Relaxed structures: Au5In

In Au5In, one In atom in 4 was replaced by Ga, Hg or Pb. All runs used one cell of 24 atoms, in which the atoms and the lattice relaxed.

Au5In (P4/mmm), relaxed in r2SCAN:
{"group": "P4/mmm", "cell": {"a": 3.608, "c": 8.515}, "sites": [["Au", "1a", 0, 0, 0], ["Au", "2g", 0, 0, 0.332], ["Au", "2h", 0.5, 0.5, 0.1654], ["In", "1d", 0.5, 0.5, 0.5]]}

Au5In (P4/mmm), relaxed in PBEsol:
{"group": "P4/mmm", "cell": {"a": 3.55, "c": 8.514}, "sites": [["Au", "1a", 0, 0, 0], ["Au", "2g", 0, 0, 0.331], ["Au", "2h", 0.5, 0.5, 0.165], ["In", "1d", 0.5, 0.5, 0.5]]}

Au5In (P4/mmm), relaxed in HSE06:
{"group": "P4/mmm", "cell": {"a": 3.58, "c": 8.623}, "sites": [["Au", "1a", 0, 0, 0], ["Au", "2g", 0, 0, 0.332], ["Au", "2h", 0.5, 0.5, 0.1654], ["In", "1d", 0.5, 0.5, 0.5]]}

Ga substituting for In in Au5In (P4/mmm), 1 in 4, relaxed in r2SCAN:
{"group": "I4/mmm", "cell": {"a": 7.243, "c": 16.799}, "sites": [["Au", "4e", 0, 0, 0.1672], ["Au", "4e", 0, 0, 0.335], ["Au", "8f", 0.25, 0.25, 0.25], ["Au", "8g", 0, 0.5, 0.1671], ["Au", "16m", 0.2461, 0.2461, 0.4166], ["Ga", "2b", 0, 0, 0.5], ["In", "2a", 0, 0, 0], ["In", "4c", 0, 0.5, 0]]}

Ga substituting for In in Au5In (P4/mmm), 1 in 4, relaxed in PBEsol:
{"group": "I4/mmm", "cell": {"a": 7.064, "c": 17.012}, "sites": [["Au", "4e", 0, 0, 0.1641], ["Au", "4e", 0, 0, 0.3302], ["Au", "8f", 0.25, 0.25, 0.25], ["Au", "8g", 0, 0.5, 0.1674], ["Au", "16m", 0.2427, 0.2427, 0.4165], ["Ga", "2b", 0, 0, 0.5], ["In", "2a", 0, 0, 0], ["In", "4c", 0, 0.5, 0]]}

Ga substituting for In in Au5In (P4/mmm), 1 in 4, relaxed in HSE06:
{"group": "I4/mmm", "cell": {"a": 7.132, "c": 17.215}, "sites": [["Au", "4e", 0, 0, 0.1638], ["Au", "4e", 0, 0, 0.3302], ["Au", "8f", 0.25, 0.25, 0.25], ["Au", "8g", 0, 0.5, 0.1672], ["Au", "16m", 0.2425, 0.2425, 0.4169], ["Ga", "2b", 0, 0, 0.5], ["In", "2a", 0, 0, 0], ["In", "4c", 0, 0.5, 0]]}

Hg substituting for In in Au5In (P4/mmm), 1 in 4, relaxed in r2SCAN:
{"group": "I4/mmm", "cell": {"a": 7.243, "c": 16.938}, "sites": [["Au", "4e", 0, 0, 0.1675], ["Au", "4e", 0, 0, 0.332], ["Au", "8f", 0.25, 0.25, 0.25], ["Au", "8g", 0, 0.5, 0.1672], ["Au", "16m", 0.2482, 0.2482, 0.0841], ["Hg", "2b", 0, 0, 0.5], ["In", "2a", 0, 0, 0], ["In", "4c", 0, 0.5, 0]]}

Hg substituting for In in Au5In (P4/mmm), 1 in 4, relaxed in PBEsol:
{"group": "I4/mmm", "cell": {"a": 7.062, "c": 17.153}, "sites": [["Au", "4e", 0, 0, 0.1674], ["Au", "4e", 0, 0, 0.3315], ["Au", "8f", 0.25, 0.25, 0.25], ["Au", "8g", 0, 0.5, 0.1675], ["Au", "16m", 0.2493, 0.2493, 0.0847], ["Hg", "2b", 0, 0, 0.5], ["In", "2a", 0, 0, 0], ["In", "4c", 0, 0.5, 0]]}

Hg substituting for In in Au5In (P4/mmm), 1 in 4, relaxed in HSE06:
{"group": "I4/mmm", "cell": {"a": 7.123, "c": 17.369}, "sites": [["Au", "4e", 0, 0, 0.1674], ["Au", "4e", 0, 0, 0.3317], ["Au", "8f", 0.25, 0.25, 0.25], ["Au", "8g", 0, 0.5, 0.1673], ["Au", "16m", 0.249, 0.249, 0.0844], ["Hg", "2b", 0, 0, 0.5], ["In", "2a", 0, 0, 0], ["In", "4c", 0, 0.5, 0]]}

Pb substituting for In in Au5In (P4/mmm), 1 in 4, relaxed in r2SCAN:
{"group": "I4/mmm", "cell": {"a": 7.267, "c": 17.078}, "sites": [["Au", "4e", 0, 0, 0.1697], ["Au", "4e", 0, 0, 0.3309], ["Au", "8f", 0.25, 0.25, 0.25], ["Au", "8g", 0, 0.5, 0.1673], ["Au", "16m", 0.2424, 0.2424, 0.0856], ["In", "2a", 0, 0, 0], ["In", "4c", 0, 0.5, 0], ["Pb", "2b", 0, 0, 0.5]]}

Pb substituting for In in Au5In (P4/mmm), 1 in 4, relaxed in PBEsol:
{"group": "I4/mmm", "cell": {"a": 7.13, "c": 17.147}, "sites": [["Au", "4e", 0, 0, 0.1708], ["Au", "4e", 0, 0, 0.3318], ["Au", "8f", 0.25, 0.25, 0.25], ["Au", "8g", 0, 0.5, 0.1678], ["Au", "16m", 0.2426, 0.2426, 0.0865], ["In", "2a", 0, 0, 0], ["In", "4c", 0, 0.5, 0], ["Pb", "2b", 0, 0, 0.5]]}

Pb substituting for In in Au5In (P4/mmm), 1 in 4, relaxed in HSE06:
{"group": "I4/mmm", "cell": {"a": 7.162, "c": 17.508}, "sites": [["Au", "4e", 0, 0, 0.1721], ["Au", "4e", 0, 0, 0.3328], ["Au", "8f", 0.25, 0.25, 0.25], ["Au", "8g", 0, 0.5, 0.1677], ["Au", "16m", 0.2413, 0.2413, 0.0865], ["In", "2a", 0, 0, 0], ["In", "4c", 0, 0.5, 0], ["Pb", "2b", 0, 0, 0.5]]}
